Relaxed structures: MoTe2

Shear strain was applied to MoTe2 between [1-100] and [0001]. The strain is the decrease of the right angle between them, in hundredths of a radian. Only the atoms relaxed in the strained cells.

MoTe2 (P63/mmc), relaxed in rVV10 (Quantum ESPRESSO):
{"group": "P6_3/mmc", "cell": {"a": 3.612, "c": 14.215}, "sites": [["Mo", "2c", "1/3", "2/3", 0.25], ["Te", "4f", "1/3", "2/3", 0.6212]]}

MoTe2 (P63/mmc), +1.5% shear strain between [1-100] and [0001], relaxed in r2SCAN+rVV10 (our DFT code):
{"group": "C2/m", "cell": {"a": 6.135, "b": 3.542, "c": 14.183, "beta": 90.86}, "sites": [["Mo", "4i", 0.1662, 0.5, 0.25], ["Te", "4i", 0.1631, 0.5, 0.6234], ["Te", "4i", 0.1712, 0.5, 0.8765]]}

MoTe2 (P63/mmc), +1.5% shear strain between [1-100] and [0001], relaxed in rVV10 (Quantum ESPRESSO):
{"group": "C2/m", "cell": {"a": 6.256, "b": 3.612, "c": 14.217, "beta": 90.86}, "sites": [["Mo", "4i", 0.1658, 0.5, 0.2501], ["Te", "4i", 0.1635, 0.5, 0.6212], ["Te", "4i", 0.1716, 0.5, 0.8787]]}

MoTe2 (P63/mmc), +3% shear strain between [1-100] and [0001], relaxed in r2SCAN+rVV10 (our DFT code):
{"group": "C2/m", "cell": {"a": 6.136, "b": 3.542, "c": 14.184, "beta": 91.72}, "sites": [["Mo", "4i", 0.1642, 0.5, 0.2501], ["Te", "4i", 0.161, 0.5, 0.6234], ["Te", "4i", 0.1772, 0.5, 0.8764]]}

MoTe2 (P63/mmc), +3% shear strain between [1-100] and [0001], relaxed in rVV10 (Quantum ESPRESSO):
{"group": "C2/m", "cell": {"a": 6.257, "b": 3.612, "c": 14.218, "beta": 91.72}, "sites": [["Mo", "4i", 0.1647, 0.5, 0.2501], ["Te", "4i", 0.1605, 0.5, 0.6212], ["Te", "4i", 0.1767, 0.5, 0.8787]]}

MoTe2 (P63/mmc), +4.5% shear strain between [1-100] and [0001], relaxed in rVV10 (Quantum ESPRESSO):
{"group": "C2/m", "cell": {"a": 6.258, "b": 3.612, "c": 14.22, "beta": 92.58}, "sites": [["Mo", "4i", 0.1611, 0.5, 0.2503], ["Te", "4i", 0.1601, 0.5, 0.621], ["Te", "4i", 0.1845, 0.5, 0.8785]]}

MoTe2 (P63/mmc), +4.5% shear strain between [1-100] and [0001], relaxed in LDA (VASP):
{"group": "C2/m", "cell": {"a": 6.025, "b": 3.478, "c": 13.791, "beta": 92.58}, "sites": [["Mo", "4i", 0.1611, 0.5, 0.2505], ["Te", "4i", 0.1601, 0.5, 0.6189], ["Te", "4i", 0.1845, 0.5, 0.8801]]}
